Trigonal Y5Lu3Sb8 from first principles

Y5Lu3Sb8 was derived from Y5Sc3Sb8 (R-3m) by replacing Sc by Lu.

VASP relaxed the cell in r2SCAN, with PBE PAW potentials (Y_sv, Sb, Lu), a 500 eV cutoff, Gaussian smearing of 0.1 eV. A copy was also relaxed with PBEsol (VASP) and the machine-learned potential MACE-MPA-0.

Computing times, on virtual CPUs of a shared Intel Xeon server
Method | k-points | One run
r2SCAN (VASP) | 5×5×5 | not given
r2SCAN (GPAW) | 5×5×5 | 75 min on 8 CPUs
PBEsol (VASP) | 5×5×5 | not given
v2-sregTM (VASP) | 5×5×5 | not given
HSE06 (VASP) | 3×3×3 | not given
MACE-MPA-0 | n/a | under 1 s on 1 CPU
One run is the wall time to compute the 16-atom cell from scratch, at fixed geometry with those k-points, plus any analysis of its bands, orbitals and charges, which differs between methods.

The crystal is trigonal (R-3m). Its primitive cell in POSCAR format:
Y5Lu3Sb8
1.0
4.3601 2.5173 7.1188
-4.3601 2.5173 7.1188
0 -5.0346 7.1188
Lu Y Sb
3 5 8
Direct
0.5 0.5 0
0 0.5 0.5
0.5 0 0.5
0 0 0
0.5 0.5 0.5
0 0 0.5
0.5 0 0
0 0.5 0
0.2519 0.2519 0.2519
0.7481 0.7481 0.7481
0.75 0.2539 0.75
0.25 0.7461 0.25
0.75 0.75 0.2539
0.25 0.25 0.7461
0.2539 0.75 0.75
0.7461 0.25 0.25

Y has 6 Sb at 3.08 to 3.11 Å; Lu has 6 Sb at 3.06 Å.

At 0 K, MACE-MPA-0 finds no imaginary vibration at the zone centre.

Formation energy (eV/atom): r2SCAN gives −1.336, PBEsol gives −1.129, MACE-MPA-0 gives −1.111
Volume per atom (Å³): r2SCAN gives 29.30, PBEsol gives 28.02, MACE-MPA-0 gives 29.37
Bulk modulus (GPa): MACE-MPA-0 gives 59

It has no band gap in r2SCAN.